Relaxed structures: TiAu2Al

In TiAu2Al, every Al atom was replaced by Zn, Ga or In. Each began in the structure of TiAu2Al, and the atoms and the lattice relaxed within its symmetry.

TiAu2Al (P4/mmm), spin-polarized, relaxed in PBEsol:
{"group": "P4/mmm", "cell": {"a": 3.061, "c": 6.912}, "sites": [["Al", "1c", 0.5, 0.5, 0], ["Au", "2g", 0, 0, 0.2367], ["Ti", "1d", 0.5, 0.5, 0.5]]}

TiAu2Al (P4/mmm), spin-polarized, relaxed in HSE06:
{"group": "P4/mmm", "cell": {"a": 3.047, "c": 7.114}, "sites": [["Al", "1c", 0.5, 0.5, 0], ["Au", "2g", 0, 0, 0.235], ["Ti", "1d", 0.5, 0.5, 0.5]]}

TiAu2Zn (P4/mmm), spin-polarized, relaxed in PBEsol:
{"group": "P4/mmm", "cell": {"a": 3.022, "c": 6.97}, "sites": [["Au", "2g", 0, 0, 0.2413], ["Ti", "1d", 0.5, 0.5, 0.5], ["Zn", "1c", 0.5, 0.5, 0]]}

TiAu2Ga (P4/mmm), spin-polarized, relaxed in PBEsol:
{"group": "P4/mmm", "cell": {"a": 3.041, "c": 7.153}, "sites": [["Au", "2g", 0, 0, 0.2511], ["Ga", "1c", 0.5, 0.5, 0], ["Ti", "1d", 0.5, 0.5, 0.5]]}

TiAu2In (P4/mmm), spin-polarized, relaxed in PBEsol:
{"group": "P4/mmm", "cell": {"a": 3.094, "c": 7.494}, "sites": [["Au", "2g", 0, 0, 0.2703], ["In", "1c", 0.5, 0.5, 0], ["Ti", "1d", 0.5, 0.5, 0.5]]}

TiAu2In (P4/mmm), spin-polarized, relaxed in HSE06:
{"group": "P4/mmm", "cell": {"a": 3.121, "c": 7.566}, "sites": [["Au", "2g", 0, 0, 0.2672], ["In", "1c", 0.5, 0.5, 0], ["Ti", "1d", 0.5, 0.5, 0.5]]}

TiAu2Zn (P4/mmm), held on the lattice of TiAu2Al, spin-polarized, relaxed in r2SCAN:
{"group": "P4/mmm", "cell": {"a": 3.076, "c": 6.965}, "sites": [["Au", "2g", 0, 0, 0.2387], ["Ti", "1d", 0.5, 0.5, 0.5], ["Zn", "1c", 0.5, 0.5, 0]]}

TiAu2Zn (P4/mmm), held on the lattice of TiAu2Al, spin-polarized, relaxed in PBEsol:
{"group": "P4/mmm", "cell": {"a": 3.061, "c": 6.912}, "sites": [["Au", "2g", 0, 0, 0.2415], ["Ti", "1d", 0.5, 0.5, 0.5], ["Zn", "1c", 0.5, 0.5, 0]]}
